Relaxed structures: Zr8NO2

Films of Zr8NO2 with (10-10) faces were cut to different thicknesses. Each has the bulk's composition, and bare surfaces. Indices refer to the conventional cell of the ordered crystal (P-3m1). The in-plane lattice was held at the bulk's, and all atoms relaxed.

Zr8NO2 (P-3m1), relaxed in PBEsol:
{"group": "P-3m1", "cell": {"a": 6.747, "c": 5.031}, "sites": [["N", "1a", 0, 0, 0], ["O", "2d", "1/3", "2/3", 0.7777], ["Zr", "2d", "1/3", "2/3", 0.2337], ["Zr", "6i", 0.1565, 0.3131, 0.7493]]}

Zr8NO2 (P-3m1), relaxed in r2SCAN+D3(BJ):
{"group": "P-3m1", "cell": {"a": 6.785, "c": 5.052}, "sites": [["N", "1a", 0, 0, 0], ["O", "2d", "1/3", "2/3", 0.7693], ["Zr", "2d", "1/3", "2/3", 0.2388], ["Zr", "6i", 0.157, 0.314, 0.7501]]}

The (10-10) surface of Zr8NO2 (P-3m1), 5.8 Å film, relaxed in r2SCAN:
11
Lattice="6.8065 0 0 0 5.0882 0 0 0 16.8955" pbc="T T F"
O 0 4.058 6.407
Zr 0 1.059 6.543
Zr 3.403 1.243 6.68
Zr 1.713 3.799 7.596
Zr 5.093 3.799 7.596
N 3.403 0 8.448
Zr 1.713 1.289 9.299
Zr 5.093 1.289 9.299
Zr 3.403 3.845 10.216
Zr 0 4.029 10.352
O 0 1.031 10.488

The (10-10) surface of Zr8NO2 (P-3m1), 5.8 Å film, relaxed in PBEsol:
11
Lattice="6.7478 0 0 0 5.0295 0 0 0 16.8955" pbc="T T F"
O 0 4.007 6.427
Zr 0 1.062 6.584
Zr 3.374 1.223 6.687
Zr 1.709 3.753 7.613
Zr 5.039 3.753 7.613
N 3.374 0 8.448
Zr 1.709 1.276 9.283
Zr 5.039 1.276 9.283
Zr 3.374 3.807 10.208
Zr 0 3.967 10.311
O 0 1.022 10.469

The (10-10) surface of Zr8NO2 (P-3m1), 5.8 Å film, relaxed in r2SCAN+D3(BJ):
11
Lattice="6.7848 0 0 0 5.0526 0 0 0 16.8955" pbc="T T F"
O 0 4.017 6.398
Zr 0 1.063 6.526
Zr 3.392 1.239 6.676
Zr 1.706 3.772 7.595
Zr 5.079 3.772 7.595
N 3.392 0 8.448
Zr 1.706 1.281 9.3
Zr 5.079 1.281 9.3
Zr 3.392 3.813 10.219
Zr 0 3.989 10.369
O 0 1.036 10.498

The (10-10) surface of Zr8NO2 (P-3m1), 11.7 Å film, relaxed in r2SCAN:
22
Lattice="6.8065 0 0 0 5.0882 0 0 0 22.7388" pbc="T T F"
O 0 4.044 6.384
Zr 0 1.064 6.526
Zr 3.403 1.243 6.669
Zr 1.715 3.791 7.56
Zr 5.092 3.791 7.56
N 3.403 5.079 8.406
Zr 1.795 1.265 9.352
Zr 5.012 1.265 9.352
Zr 3.403 3.805 10.27
O 0 1.085 10.398
Zr 0 3.925 10.359
O 3.403 4.003 12.34
Zr 3.403 1.164 12.38
Zr 0 1.283 12.469
Zr 1.609 3.823 13.387
Zr 5.198 3.823 13.387
N 0 0.009 14.332
Zr 1.688 1.297 15.178
Zr 5.118 1.297 15.178
Zr 0 3.845 16.07
Zr 3.403 4.024 16.213
O 3.403 1.044 16.355

The (10-10) surface of Zr8NO2 (P-3m1), 11.7 Å film, relaxed in PBEsol:
22
Lattice="6.7478 0 0 0 5.0295 0 0 0 22.7388" pbc="T T F"
O 0 3.988 6.427
Zr 0 1.061 6.588
Zr 3.374 1.219 6.7
Zr 1.707 3.734 7.601
Zr 5.041 3.734 7.601
N 3.374 5.009 8.433
Zr 1.786 1.247 9.366
Zr 4.961 1.247 9.366
Zr 3.374 3.757 10.277
O 0 1.055 10.403
Zr 0 3.868 10.379
O 3.374 3.975 12.336
Zr 3.374 1.161 12.359
Zr 0 1.272 12.462
Zr 1.588 3.782 13.373
Zr 5.16 3.782 13.373
N 0 0.021 14.306
Zr 1.667 1.295 15.138
Zr 5.081 1.295 15.138
Zr 0 3.81 16.039
Zr 3.374 3.969 16.151
O 3.374 1.042 16.312

The (10-10) surface of Zr8NO2 (P-3m1), 11.7 Å film, relaxed in r2SCAN+D3(BJ):
22
Lattice="6.7848 0 0 0 5.0526 0 0 0 22.7388" pbc="T T F"
O 0 3.999 6.382
Zr 0 1.063 6.521
Zr 3.392 1.233 6.666
Zr 1.709 3.759 7.566
Zr 5.076 3.759 7.566
N 3.392 5.041 8.407
Zr 1.788 1.256 9.351
Zr 4.997 1.256 9.351
Zr 3.392 3.779 10.272
O 0 1.1 10.4
Zr 0 3.88 10.369
O 3.392 3.952 12.339
Zr 3.392 1.172 12.37
Zr 0 1.273 12.467
Zr 1.604 3.796 13.387
Zr 5.181 3.796 13.387
N 0 0.012 14.331
Zr 1.684 1.294 15.173
Zr 5.101 1.294 15.173
Zr 0 3.82 16.073
Zr 3.392 3.989 16.218
O 3.392 1.053 16.357

The (10-10) surface of Zr8NO2 (P-3m1), 17.5 Å film, relaxed in r2SCAN:
33
Lattice="6.8065 0 0 0 5.0882 0 0 0 28.5821" pbc="T T F"
O 0 4.044 6.364
Zr 0 1.06 6.509
Zr 3.403 1.248 6.643
Zr 1.717 3.785 7.537
Zr 5.09 3.785 7.537
N 3.403 0.001 8.381
Zr 1.794 1.249 9.328
Zr 5.013 1.249 9.328
Zr 3.403 3.804 10.248
Zr 0 3.905 10.328
O 0 1.013 10.374
Zr 3.403 1.344 12.31
O 3.403 3.629 12.323
Zr 0 1.258 12.444
Zr 1.598 3.814 13.352
Zr 5.209 3.814 13.352
N 0 0 14.291
Zr 1.598 1.274 15.23
Zr 5.209 1.274 15.23
Zr 0 3.83 16.138
O 3.403 1.46 16.259
Zr 3.403 3.744 16.273
O 0 4.075 18.208
Zr 0 1.183 18.254
Zr 3.403 1.284 18.334
Zr 1.794 3.839 19.255
Zr 5.013 3.839 19.255
N 3.403 5.087 20.201
Zr 1.717 1.303 21.045
Zr 5.09 1.303 21.045
Zr 3.403 3.84 21.939
Zr 0 4.028 22.073
O 0 1.044 22.219

The (10-10) surface of Zr8NO2 (P-3m1), 17.5 Å film, relaxed in PBEsol:
33
Lattice="6.7478 0 0 0 5.0295 0 0 0 28.5821" pbc="T T F"
O 0 3.98 6.431
Zr 0 1.05 6.593
Zr 3.374 1.209 6.696
Zr 1.706 3.725 7.608
Zr 5.042 3.725 7.608
N 3.374 5.008 8.431
Zr 1.79 1.241 9.368
Zr 4.958 1.241 9.368
Zr 3.374 3.757 10.282
O 0 1.036 10.399
Zr 0 3.864 10.371
Zr 3.374 1.193 12.314
O 3.374 3.87 12.344
Zr 0 1.256 12.463
Zr 1.578 3.766 13.365
Zr 5.17 3.766 13.365
N 0 0 14.291
Zr 1.578 1.264 15.217
Zr 5.17 1.264 15.217
Zr 0 3.773 16.119
O 3.374 1.159 16.238
Zr 3.374 3.837 16.269
Zr 0 1.165 18.211
O 0 3.993 18.183
Zr 3.374 1.272 18.3
Zr 1.79 3.789 19.214
Zr 4.958 3.789 19.214
N 3.374 0.021 20.151
Zr 1.706 1.304 20.974
Zr 5.042 1.304 20.974
Zr 3.374 3.82 21.886
Zr 0 3.98 21.989
O 0 1.05 22.151

The (10-10) surface of Zr8NO2 (P-3m1), 17.5 Å film, relaxed in r2SCAN+D3(BJ):
33
Lattice="6.7848 0 0 0 5.0526 0 0 0 28.5821" pbc="T T F"
O 0 3.999 6.37
Zr 0 1.062 6.514
Zr 3.392 1.238 6.649
Zr 1.709 3.755 7.555
Zr 5.076 3.755 7.555
N 3.392 0 8.39
Zr 1.79 1.246 9.34
Zr 4.995 1.246 9.34
Zr 3.392 3.78 10.26
Zr 0 3.872 10.346
O 0 1.032 10.383
Zr 3.392 1.314 12.313
O 3.392 3.643 12.329
Zr 0 1.255 12.45
Zr 1.592 3.786 13.355
Zr 5.193 3.786 13.355
N 0 0 14.291
Zr 1.592 1.267 15.227
Zr 5.193 1.267 15.227
Zr 0 3.797 16.133
O 3.392 1.41 16.253
Zr 3.392 3.739 16.269
Zr 0 1.181 18.236
O 0 4.021 18.2
Zr 3.392 1.273 18.322
Zr 1.79 3.807 19.242
Zr 4.995 3.807 19.242
N 3.392 0 20.192
Zr 1.709 1.297 21.027
Zr 5.076 1.297 21.027
Zr 3.392 3.814 21.933
Zr 0 3.991 22.068
O 0 1.054 22.212
